Relaxed structures: Pd8Ge3Si

In Pd8Ge3Si, every Pd atom was replaced by Co, Ir or Pt. Each began in the structure of Pd8Ge3Si, and the atoms and the lattice relaxed within its symmetry.

Pd8Ge3Si (Pmm2), unstable to distortion according to a learned potential, relaxed in PBEsol (VASP):
{"group": "Pmm2", "cell": {"a": 4.33, "b": 5.567, "c": 7.191}, "sites": [["Ge", "1a", 0, 0, 0.3217], ["Ge", "1c", 0.5, 0, 0.8223], ["Ge", "1d", 0.5, 0.5, 0.1766], ["Pd", "1a", 0, 0, 0.6587], ["Pd", "1b", 0, 0.5, 0.3484], ["Pd", "1c", 0.5, 0, 0.1601], ["Pd", "1d", 0.5, 0.5, 0.8348], ["Pd", "2g", 0, 0.2524, 0.9964], ["Pd", "2h", 0.5, 0.2508, 0.5018], ["Si", "1b", 0, 0.5, 0.6811]]}

Co8Ge3Si (Pmm2), unstable to distortion according to a learned potential, relaxed in PBEsol (VASP):
{"group": "Pmm2", "cell": {"a": 3.922, "b": 4.906, "c": 6.797}, "sites": [["Co", "1a", 0, 0, 0.6659], ["Co", "1b", 0, 0.5, 0.3392], ["Co", "1c", 0.5, 0, 0.1668], ["Co", "1d", 0.5, 0.5, 0.8288], ["Co", "2g", 0, 0.2516, 0.9958], ["Co", "2h", 0.5, 0.253, 0.5037], ["Ge", "1a", 0, 0, 0.3333], ["Ge", "1c", 0.5, 0, 0.8329], ["Ge", "1d", 0.5, 0.5, 0.1657], ["Si", "1b", 0, 0.5, 0.6683]]}

Pt8Ge3Si (Pmm2), unstable to distortion according to a learned potential, relaxed in PBEsol (VASP):
{"group": "Pmm2", "cell": {"a": 4.313, "b": 6.035, "c": 6.994}, "sites": [["Ge", "1a", 0, 0, 0.3132], ["Ge", "1c", 0.5, 0, 0.8138], ["Ge", "1d", 0.5, 0.5, 0.1852], ["Pt", "1a", 0, 0, 0.6545], ["Pt", "1b", 0, 0.5, 0.3566], ["Pt", "1c", 0.5, 0, 0.1549], ["Pt", "1d", 0.5, 0.5, 0.8385], ["Pt", "2g", 0, 0.2546, 0.9948], ["Pt", "2h", 0.5, 0.2502, 0.5009], ["Si", "1b", 0, 0.5, 0.692]]}

Co8Ge3Si (Pmm2), held on the lattice of Pd8Ge3Si, spin-polarized, relaxed in PBEsol (VASP):
{"group": "Pmm2", "cell": {"a": 4.33, "b": 5.567, "c": 7.191}, "sites": [["Co", "1a", 0, 0, 0.6415], ["Co", "1b", 0, 0.5, 0.362], ["Co", "1c", 0.5, 0, 0.1539], ["Co", "1d", 0.5, 0.5, 0.8539], ["Co", "2g", 0, 0.2403, 0.9503], ["Co", "2h", 0.5, 0.2724, 0.5405], ["Ge", "1a", 0, 0, 0.3017], ["Ge", "1c", 0.5, 0, 0.8254], ["Ge", "1d", 0.5, 0.5, 0.2013], ["Si", "1b", 0, 0.5, 0.6786]]}
